Crystal record: Mg2Cd2Se3S (Pmm2)

This crystal was modelled from MgCdS2 (Pmmn) by replacing 75% of the S by Se in an ordered pattern.

Method
We optimised the atoms and lattice with plane-wave r2SCAN in our DFT code, keeping the symmetry. We then ran the hybrid HSE06 (our DFT code) on the result. For comparison we relaxed it with PBEsol (our DFT code).

Computing times, on virtual CPUs of a shared Intel Xeon server
Method | k-points | One run
r2SCAN (our DFT code) | 7×5×3 | 3 min on 1 CPU
PBEsol (our DFT code) | 7×5×3 | 93 s on 1 CPU
r2SCAN0 (VASP) | 4×3×2 | not given
HSE06 (our DFT code) | 4×3×2 | 3.6 min on 1 CPU
One run is the wall time to compute the 8-atom cell from scratch, at fixed geometry with those k-points, plus any analysis of its bands, orbitals and charges, which differs between methods.

The formation energy's elemental references include the S8 molecule.

Structure
The crystal is orthorhombic (Pmm2). Its primitive cell in fractional coordinates:
a, b, c = 3.905, 5.516, 7.853 Å; α, β, γ = 90°, 90°, 90°
Mg 0 0 0.1089
Mg 0.5 0.5 0.8788
Se 0 0.5 0.1148
Se 0 0.5 0.6372
Se 0.5 0 0.367
S 0.5 0 0.8851
Cd 0 0 0.6342
Cd 0.5 0.5 0.374

Mg has 2 S at 2.63 to 2.76 and 4 Se at 2.69 to 2.81 Å.

Properties
Property | Method and value
Band gap (eV) | r2SCAN gives 1.04, HSE06 gives 1.34, PBEsol gives 0.45
Formation energy (eV/atom) | r2SCAN gives −1.079, PBEsol gives −0.888
Volume per atom (Å³) | r2SCAN gives 21.14, PBEsol gives 20.69
Mean static permittivity | r2SCAN gives 31.3
Bulk modulus (GPa) | PBEsol gives 71
Harmonic-mean electron mass (m_e) | PBEsol gives 0.238

In r2SCAN the gap is indirect; the valence edge is mainly Se p; the conduction edge is mainly Cd s and Mg s. r2SCAN0 typically makes a semiconductor's gap 0.7 eV too wide. The hybrid r2SCAN0 in the program VASP disagrees on the band gap, giving 2.35 eV.

Stability
At 0 K, r2SCAN finds no imaginary vibration at the zone centre. Its r2SCAN energy of mixing from MgCdS2 and MgCdSe2 in the Pmmn structure is +6 meV/atom.